ZrTiTe3 (P21/m)

The starting structure is a calculated one from the Alexandria database (agm005819395).

Method
We optimised the atoms and lattice with plane-wave r2SCAN in our DFT code, keeping the symmetry. We then ran the hybrid HSE06 (our DFT code) on the result. For comparison we relaxed it with PBEsol (our DFT code) and the machine-learned potential PET-MAD-S 1.6.

Computing times, on virtual CPUs of a shared AMD EPYC server
Method | k-points | One run
r2SCAN (our DFT code) | 5×9×4 | 1.7 min on 1 CPU
r2SCAN (GPAW) | 5×9×4 | not given
PBEsol (our DFT code) | 5×9×4 | 70 s on 1 CPU
r2SCAN-L (VASP) | 5×9×4 | not given
r2SCAN+D3(BJ)-ATM (our DFT code) | 5×9×4 | 81 s on 1 CPU
HSE06 (our DFT code) | 5×9×4 | 66 s on 8 CPUs
PET-MAD-S 1.6 | n/a | under 1 s on 1 CPU
One run is the wall time to compute the 10-atom cell from scratch, at fixed geometry with those k-points, plus any analysis of its bands, orbitals and charges, which differs between methods.

HSE06 tends to make a metal's bands too wide and its moments too large, so a GGA is often nearer to measurement. The density of states is a broadened average over interpolated bands, and can be 20% or more from the value at the Fermi level itself.

Properties
Property | r2SCAN | HSE06 | PBEsol | PET-MAD-S 1.6
Formation energy (eV/atom) | −0.962 | n/a | −0.854 | −0.973
Volume per atom (Å³) | 27.32 | n/a | 25.30 | 27.23
Bulk modulus (GPa) | n/a | n/a | 53 | 41
Density of states at E_F (states/eV per atom) | 0.48 | 0.18 | 0.71 | n/a
Shear modulus (GPa) | n/a | n/a | 32 | 25
Debye temperature from elasticity (K) | n/a | n/a | 245 | 219
Highest phonon at Γ (cm⁻¹) | n/a | n/a | 276 | 257

It has no band gap in r2SCAN, and the states at the Fermi level are mainly Ti d and Zr d. It has none in HSE06 either.

Stability
At 0 K, PBEsol finds no imaginary vibration at the zone centre.

Structure
The crystal is monoclinic (P21/m). Its primitive cell in POSCAR format:
ZrTiTe3
1.0
7.1947 0 0.0001
0 3.9645 0
-2.5273 0 9.577
Ti Zr Te
2 2 6
Direct
0.369 0.75 0.3469
0.631 0.25 0.6531
0.222 0.75 0.0055
0.778 0.25 0.9945
0.5157 0.75 0.8272
0.4843 0.25 0.1728
0.7464 0.75 0.4979
0.2536 0.25 0.5021
0.981 0.75 0.1929
0.019 0.25 0.8071